Relaxed structures: GeSi5N8

In GeSi5N8, one N atom in 16 (site 8 of 8) was replaced by C, O or S. All runs used one cell of 28 atoms, in which the atoms and the lattice relaxed.

C substituting for N (site 8 of 8) in GeSi5N8 (Pm), 1 in 16, spin-polarized, relaxed in PBE:
28
Lattice="0 -5.951 0 7.7444 0 -0.03 3.8464 2.9755 6.7282" pbc="T T T"
N 5.289 -2.976 0.291
C 5.268 0 0.256
Si 5.261 -4.429 1.229
Si 5.261 -1.522 1.229
Si 2.238 -4.464 1.541
Si 2.238 -1.487 1.541
N 1.383 -2.976 1.987
N 1.384 0 1.998
N 6.714 -4.464 2.208
N 3.845 -4.445 2.247
N 3.845 -1.506 2.247
N 6.714 -1.487 2.208
Si 7.52 -2.976 2.682
Si 7.519 0 2.708
Si 4.106 -1.486 3.969
Si 4.106 1.486 3.969
N 7.646 -2.976 4.411
N 4.899 -2.976 4.477
N 4.913 0 4.472
N 7.673 0 4.45
N 10.281 -1.479 4.642
N 10.281 1.479 4.642
Ge 9.349 -2.976 5.119
Ge 9.371 0 5.183
Si 6.302 -2.976 5.525
Si 6.309 0 5.535
N 6.28 -1.492 6.504
N 6.28 1.492 6.504

O substituting for N (site 8 of 8) in GeSi5N8 (Pm), 1 in 16, relaxed in PBE:
28
Lattice="0 -5.9036 0 7.8011 0 -0.0347 3.8707 2.9518 6.7763" pbc="T T T"
N 5.329 -2.952 0.287
O 5.289 0 0.562
Si 5.298 -4.392 1.293
Si 5.298 -1.512 1.293
Si 2.26 -4.428 1.538
Si 2.26 -1.476 1.538
N 1.391 -2.952 1.987
N 1.394 0 1.996
N 6.775 -4.431 2.195
N 6.775 -1.473 2.195
N 3.87 -4.398 2.262
N 3.87 -1.505 2.262
Si 7.581 -2.952 2.681
Si 7.59 0 2.719
Si 4.128 -1.464 3.993
Si 4.128 1.464 3.993
N 7.652 -2.952 4.402
N 4.914 -2.952 4.514
N 4.971 0 4.496
N 7.729 0 4.468
N 10.344 -1.442 4.604
N 10.344 1.442 4.604
Ge 9.399 -2.952 5.107
Ge 9.429 0 5.2
Si 6.336 -2.952 5.542
Si 6.367 0 5.563
N 6.344 -1.482 6.545
N 6.344 1.482 6.545

S substituting for N (site 8 of 8) in GeSi5N8 (Pm), 1 in 16, relaxed in PBE:
28
Lattice="0 -6.0135 0 7.8174 0 -0.0036 3.9055 3.0068 6.8521" pbc="T T T"
N 5.364 -3.007 0.242
S 5.131 0 0.267
Si 5.368 -4.222 1.461
Si 5.368 -1.792 1.461
Si 2.289 -4.511 1.572
Si 2.289 -1.502 1.572
N 1.458 0 2.044
N 1.436 -3.007 2.065
N 3.888 -4.491 2.338
N 6.872 -4.535 2.253
N 3.888 -1.522 2.338
N 6.872 -1.478 2.253
Si 7.592 -3.007 2.733
Si 7.656 0 2.766
Si 4.157 -1.5 4.065
Si 4.157 1.5 4.065
N 7.692 -3.007 4.477
N 7.727 0 4.527
N 4.945 -3.007 4.605
N 4.954 0 4.576
N 10.377 -1.476 4.705
N 10.377 1.476 4.705
Ge 9.459 -3.007 4.963
Ge 9.434 0 5.253
Si 6.361 0 5.646
Si 6.368 -3.007 5.66
N 6.321 -1.492 6.634
N 6.321 1.492 6.634
